Crystal record: CdSiSeTe2 (R3m)

The starting structure is that of Bi2Te2Se (R-3m), with Bi replaced by equal parts of Cd and Si in one ordered arrangement.

How was it computed?
rVV10: plane-wave DFT (our DFT code), gave the structure

Computing times, on virtual CPUs of a shared Intel Xeon (Granite Rapids) server
Method | k-points | One run
rVV10 (our DFT code) | 11×11×11 | 3.8 min on 1 CPU
r2SCAN+rVV10 (VASP) | 11×11×11 | not given
One run is the wall time to compute the 5-atom cell from scratch, at fixed geometry with those k-points, plus any analysis of its bands, orbitals and charges, which differs between methods.

The density of states is a broadened average over interpolated bands, and can be 20% or more from the value at the Fermi level itself. The geometry comes from the rVV10 functional, which tends to make lattice constants too large, by up to about 3%. The k-mesh alone can make changes of about 3% in the density of states, so its trend here is hardly resolved. A review of the runs doubts the density of states, as the k-mesh, or the interpolation on it, may be too coarse.

What does the calculation predict?
Formation energy (eV/atom): rVV10 gives −0.045
Volume per atom (Å³): rVV10 gives 27.18
Density of states at E_F (states/eV per atom): rVV10 gives 0.47

It has no band gap in rVV10, and the states at the Fermi level are mainly Te p. Local-orbital LDA in the program CP2K disagrees on the volume per atom, giving 25.03 Å³.

What is known of its stability?
At 0 K, local-orbital LDA in the program CP2K finds no imaginary vibration at the zone centre.

Where are the atoms?
Trigonal, R3m (No. 160, hexagonal axes), with a = 3.898 Å, c = 30.985 Å
Si 3a (0, 0, 0.6087)
Se 3a (0, 0, 0.9941)
Cd 3a (0, 0, 0.3878)
Te 3a (0, 0, 0.7833), 3a (0, 0, 0.2262)